Relaxed structures: BaCu2Si

Films of BaCu2Si with (10-10) faces were cut to different thicknesses. Each has the bulk's composition, and bare surfaces. Indices refer to the conventional cell of the ordered crystal (P63/mmc). The in-plane lattice was held at the bulk's, and all atoms relaxed.

BaCu2Si (P63/mmc), relaxed in r2SCAN+SOC:
{"group": "P6_3/mmc", "cell": {"a": 4.169, "c": 11.283}, "sites": [["Ba", "2c", "1/3", "2/3", 0.25], ["Cu", "4f", "1/3", "2/3", 0.5279], ["Si", "2a", 0, 0, 0]]}

The (10-10) surface of BaCu2Si (P63/mmc), 3.6 Å film, relaxed in r2SCAN:
8
Lattice="4.1691 0 0 0 11.2846 0 0 0 15.3869" pbc="T T F"
Cu 0 5.959 6.571
Cu 0 10.968 6.571
Ba 0 2.821 6.93
Si 2.085 0 7.693
Si 2.085 5.642 7.693
Ba 0 8.463 8.457
Cu 0 0.317 8.816
Cu 0 5.326 8.816

The (10-10) surface of BaCu2Si (P63/mmc), 3.6 Å film, relaxed in PBEsol:
8
Lattice="4.1343 0 0 0 11.1333 0 0 0 15.3869" pbc="T T F"
Cu 0 5.886 6.565
Cu 0 10.814 6.565
Ba 0 2.783 6.935
Si 2.067 0 7.693
Si 2.067 5.567 7.693
Ba 0 8.35 8.452
Cu 0 0.319 8.822
Cu 0 5.247 8.822

The (10-10) surface of BaCu2Si (P63/mmc), 3.6 Å film, relaxed in r2SCAN+SOC:
8
Lattice="4.1685 0 0 0 11.2833 0 0 0 15.3869" pbc="T T F"
Cu 0 5.957 6.57
Cu 0 10.968 6.57
Ba 0 2.821 6.934
Si 2.084 0 7.693
Si 2.084 5.642 7.693
Ba 0 8.462 8.452
Cu 0 0.315 8.816
Cu 0 5.326 8.816

The (10-10) surface of BaCu2Si (P63/mmc), 7.2 Å film, relaxed in r2SCAN:
16
Lattice="4.1691 0 0 0 11.2846 0 0 0 18.9673" pbc="T T F"
Ba 0 2.821 6.483
Cu 0 5.845 6.741
Cu 0 11.082 6.741
Si 2.085 0.258 7.653
Si 2.085 5.384 7.653
Ba 0 8.463 8.519
Cu 0 0.448 9.042
Cu 0 5.195 9.042
Cu 2.085 6.09 9.925
Cu 2.085 10.837 9.925
Ba 2.085 2.821 10.448
Si 0 5.901 11.314
Si 0 11.026 11.314
Cu 2.085 0.202 12.227
Cu 2.085 5.44 12.227
Ba 2.085 8.463 12.484

The (10-10) surface of BaCu2Si (P63/mmc), 7.2 Å film, relaxed in PBEsol:
16
Lattice="4.1343 0 0 0 11.1333 0 0 0 18.9673" pbc="T T F"
Ba 0 2.783 6.538
Cu 0 5.775 6.742
Cu 0 10.925 6.742
Si 2.067 0.26 7.672
Si 2.067 5.307 7.672
Ba 0 8.35 8.542
Cu 0 0.474 9.041
Cu 0 5.093 9.041
Cu 2.067 6.04 9.927
Cu 2.067 10.659 9.927
Ba 2.067 2.783 10.425
Si 0 5.826 11.295
Si 0 10.874 11.295
Cu 2.067 0.209 12.225
Cu 2.067 5.358 12.225
Ba 2.067 8.35 12.429

The (10-10) surface of BaCu2Si (P63/mmc), 7.2 Å film, relaxed in r2SCAN+SOC:
16
Lattice="4.1685 0 0 0 11.2833 0 0 0 18.9673" pbc="T T F"
Ba 0 2.821 6.486
Cu 0 5.84 6.741
Cu 0 11.085 6.741
Si 2.084 0.257 7.653
Si 2.084 5.385 7.653
Ba 0 8.462 8.52
Cu 0 0.449 9.042
Cu 0 5.193 9.042
Cu 2.084 6.091 9.926
Cu 2.084 10.834 9.926
Ba 2.084 2.821 10.447
Si 0 5.898 11.314
Si 0 11.027 11.314
Cu 2.084 0.199 12.227
Cu 2.084 5.443 12.227
Ba 2.084 8.462 12.481

The (10-10) surface of BaCu2Si (P63/mmc), 10.7 Å film, relaxed in r2SCAN+SOC:
24
Lattice="4.1685 0 0 0 11.2833 0 0 0 22.5478" pbc="T T F"
Ba 0 2.821 6.403
Cu 0 5.862 6.674
Cu 0 11.063 6.674
Si 2.084 0.243 7.635
Si 2.084 5.398 7.635
Ba 0 8.462 8.414
Cu 0 0.379 8.971
Cu 0 5.263 8.971
Cu 2.084 5.97 10.04
Cu 2.084 10.955 10.04
Ba 2.084 2.821 10.196
Si 0 0 11.274
Si 0 5.642 11.274
Ba 2.084 8.462 12.352
Cu 2.084 0.329 12.508
Cu 2.084 5.313 12.508
Cu 0 6.02 13.576
Cu 0 10.905 13.576
Ba 0 2.821 14.134
Si 2.084 5.885 14.913
Si 2.084 11.04 14.913
Cu 0 0.22 15.874
Cu 0 5.422 15.874
Ba 0 8.462 16.144
